Relaxed structures: SnSi3

One point defect at a time was put into SnSi3: Sn vacancy (site 3 of 3); Si-on-Sn antisite (site 3 of 3). The perfect cell has 24 atoms. Its lattice was held, and the atoms relaxed.

A neutral Sn vacancy (site 3 of 3) in SnSi3 (R3), 24-atom cell, relaxed in PBE (VASP):
23
Lattice="-7.0175 0 0 -3.5088 -6.0774 0 3.5088 -2.0258 13.3713" pbc="T T T"
Sn -3.509 -2.026 0.235
Si -7.018 -4.052 0.376
Sn -3.509 -6.077 2.329
Si -7.018 -4.052 2.815
Si -3.509 -2.026 2.851
Si -8.067 -6.093 3.573
Si -4.725 -3.94 3.573
Si -1.243 -2.122 3.573
Si -8.119 -6.216 5.993
Si -4.592 -3.924 5.993
Si -1.323 -2.015 5.993
Sn 0 -4.052 6.903
Si -3.509 -2.026 6.931
Sn -3.509 -6.077 6.992
Si -3.509 -2.026 9.463
Si -3.509 -6.077 9.682
Sn 0 -4.052 9.778
Si -1.257 -6.298 10.499
Si -4.444 -4.017 10.499
Si -1.317 -1.84 10.499
Si -4.887 -7.912 12.929
Si -1.231 -6.354 12.929
Si -4.408 -3.966 12.929

A neutral Si-on-Sn antisite (site 3 of 3) in SnSi3 (R3), 24-atom cell, relaxed in PBE (VASP):
24
Lattice="-7.0175 0 0 -3.5088 -6.0774 0 3.5088 -2.0258 13.3713" pbc="T T T"
Sn -3.509 -2.026 0.332
Sn -3.509 -6.077 0.506
Si -7.018 -4.052 0.465
Si -7.018 -4.052 2.937
Si -3.509 -2.026 2.959
Si -3.509 -6.077 3.115
Si -8.162 -6.108 3.752
Si -4.664 -4.014 3.752
Si -1.209 -2.032 3.752
Si -8.1 -6.228 6.149
Si -4.591 -3.901 6.149
Si -1.344 -2.026 6.149
Sn 0 -4.052 6.991
Sn -3.509 -6.077 7.059
Si -3.509 -2.026 7.103
Si -3.509 -2.026 9.606
Si -3.509 -6.077 9.687
Sn 0 -4.052 9.791
Si -1.278 -6.248 10.502
Si -4.477 -4.06 10.502
Si -1.263 -1.847 10.502
Si -4.635 -7.926 12.898
Si -1.345 -6.128 12.898
Si -4.547 -4.178 12.898
